Relaxed structures: CsSrBi

In CsSrBi at 3 GPa, every Sr atom was replaced by Ca or Ba. Each began in the structure of CsSrBi, and the atoms and the lattice relaxed at 3 GPa within its symmetry.

CsSrBi (P4/nmm), at 3 GPa, relaxed in SG4 (VASP):
{"group": "P4/nmm", "origin": 2, "cell": {"a": 5.414, "c": 8.577}, "sites": [["Bi", "2c", 0.25, 0.25, 0.2155], ["Cs", "2c", 0.25, 0.25, 0.6352], ["Sr", "2a", 0.25, 0.75, 0]]}

CsSrBi (P4/nmm), at 3 GPa, relaxed in LDA (SIESTA):
{"group": "P4/nmm", "origin": 2, "cell": {"a": 5.329, "c": 8.485}, "sites": [["Bi", "2c", 0.25, 0.25, 0.2167], ["Cs", "2c", 0.25, 0.25, 0.6352], ["Sr", "2a", 0.25, 0.75, 0]]}

CsCaBi (P4/nmm), at 3 GPa, relaxed in HSE06 (VASP):
{"group": "P4/nmm", "origin": 2, "cell": {"a": 5.289, "c": 8.594}, "sites": [["Bi", "2c", 0.25, 0.25, 0.2011], ["Ca", "2a", 0.25, 0.75, 0], ["Cs", "2c", 0.25, 0.25, 0.6341]]}

CsCaBi (P4/nmm), at 3 GPa, relaxed in PBEsol (VASP):
{"group": "P4/nmm", "origin": 2, "cell": {"a": 5.217, "c": 8.467}, "sites": [["Bi", "2c", 0.25, 0.25, 0.2034], ["Ca", "2a", 0.25, 0.75, 0], ["Cs", "2c", 0.25, 0.25, 0.6345]]}

CsCaBi (P4/nmm), at 3 GPa, relaxed in r2SCAN (VASP):
{"group": "P4/nmm", "origin": 2, "cell": {"a": 5.288, "c": 8.599}, "sites": [["Bi", "2c", 0.25, 0.25, 0.1995], ["Ca", "2a", 0.25, 0.75, 0], ["Cs", "2c", 0.25, 0.25, 0.6325]]}

CsCaBi (P4/nmm), at 3 GPa, relaxed in SG4 (VASP):
{"group": "P4/nmm", "origin": 2, "cell": {"a": 5.222, "c": 8.489}, "sites": [["Bi", "2c", 0.25, 0.25, 0.2042], ["Ca", "2a", 0.25, 0.75, 0], ["Cs", "2c", 0.25, 0.25, 0.635]]}

CsCaBi (P4/nmm), at 3 GPa, relaxed in LDA (SIESTA):
{"group": "P4/nmm", "origin": 2, "cell": {"a": 5.142, "c": 8.4}, "sites": [["Bi", "2c", 0.25, 0.25, 0.2046], ["Ca", "2a", 0.25, 0.75, 0], ["Cs", "2c", 0.25, 0.25, 0.6345]]}

CsBaBi (P4/nmm), at 3 GPa, relaxed in HSE06 (VASP) (doubtful: two programs disagree under PBEsol):
{"group": "P4/nmm", "origin": 2, "cell": {"a": 5.636, "c": 8.779}, "sites": [["Ba", "2a", 0.25, 0.75, 0], ["Bi", "2c", 0.25, 0.25, 0.2233], ["Cs", "2c", 0.25, 0.25, 0.6343]]}

CsBaBi (P4/nmm), at 3 GPa, relaxed in PBEsol (VASP) (doubtful: two programs disagree under PBEsol):
{"group": "P4/nmm", "origin": 2, "cell": {"a": 5.502, "c": 8.694}, "sites": [["Ba", "2a", 0.25, 0.75, 0], ["Bi", "2c", 0.25, 0.25, 0.2294], ["Cs", "2c", 0.25, 0.25, 0.6372]]}

CsBaBi (P4/nmm), at 3 GPa, relaxed in r2SCAN (VASP) (doubtful: two programs disagree under PBEsol):
{"group": "P4/nmm", "origin": 2, "cell": {"a": 5.635, "c": 8.768}, "sites": [["Ba", "2a", 0.25, 0.75, 0], ["Bi", "2c", 0.25, 0.25, 0.2243], ["Cs", "2c", 0.25, 0.25, 0.6362]]}

CsBaBi (P4/nmm), at 3 GPa, relaxed in SG4 (VASP):
{"group": "P4/nmm", "origin": 2, "cell": {"a": 5.501, "c": 8.719}, "sites": [["Ba", "2a", 0.25, 0.75, 0], ["Bi", "2c", 0.25, 0.25, 0.2295], ["Cs", "2c", 0.25, 0.25, 0.637]]}

CsBaBi (P4/nmm), at 3 GPa, relaxed in LDA (SIESTA):
{"group": "P4/nmm", "origin": 2, "cell": {"a": 5.421, "c": 8.633}, "sites": [["Ba", "2a", 0.25, 0.75, 0], ["Bi", "2c", 0.25, 0.25, 0.2318], ["Cs", "2c", 0.25, 0.25, 0.6372]]}
